Relaxed structures: Co5Cu

Superlattices of Co5Cu and Co5Pd were built with (0001) interfaces. Each has n planes of Cu and then n of Pd, and n was varied. Each stands free: its atoms and lattice relaxed, so the two kinds of layer share one in-plane lattice. The two pure crystals are given unstrained, in the same structure.

Co5Cu (P-6m2), spin-polarized, relaxed in PBEsol (VASP):
{"group": "P-6m2", "cell": {"a": 2.459, "c": 12.028}, "sites": [["Co", "1c", "1/3", "2/3", 0], ["Co", "2h", "1/3", "2/3", 0.3261], ["Co", "2i", "2/3", "1/3", 0.1649], ["Cu", "1f", "2/3", "1/3", 0.5]]}

Co10CuPd (P-6m2), 2 + 2 superlattice, spin-polarized, relaxed in PBEsol (VASP):
{"group": "P-6m2", "cell": {"a": 2.497, "c": 48.234}, "sites": [["Co", "1c", "1/3", "2/3", 0], ["Co", "1d", "1/3", "2/3", 0.5], ["Co", "2g", 0, 0, 0.0408], ["Co", "2g", 0, 0, 0.2122], ["Co", "2g", 0, 0, 0.2937], ["Co", "2g", 0, 0, 0.4592], ["Co", "2h", "1/3", "2/3", 0.0807], ["Co", "2h", "1/3", "2/3", 0.1722], ["Co", "2h", "1/3", "2/3", 0.2529], ["Co", "2h", "1/3", "2/3", 0.3335], ["Co", "2h", "1/3", "2/3", 0.4194], ["Cu", "2g", 0, 0, 0.3765], ["Pd", "2g", 0, 0, 0.1265]]}

Co5Pd (P-6m2), spin-polarized, relaxed in PBEsol (VASP):
{"group": "P-6m2", "cell": {"a": 2.532, "c": 12.106}, "sites": [["Co", "1c", "1/3", "2/3", 0], ["Co", "2h", "1/3", "2/3", 0.3194], ["Co", "2i", "2/3", "1/3", 0.1613], ["Pd", "1f", "2/3", "1/3", 0.5]]}
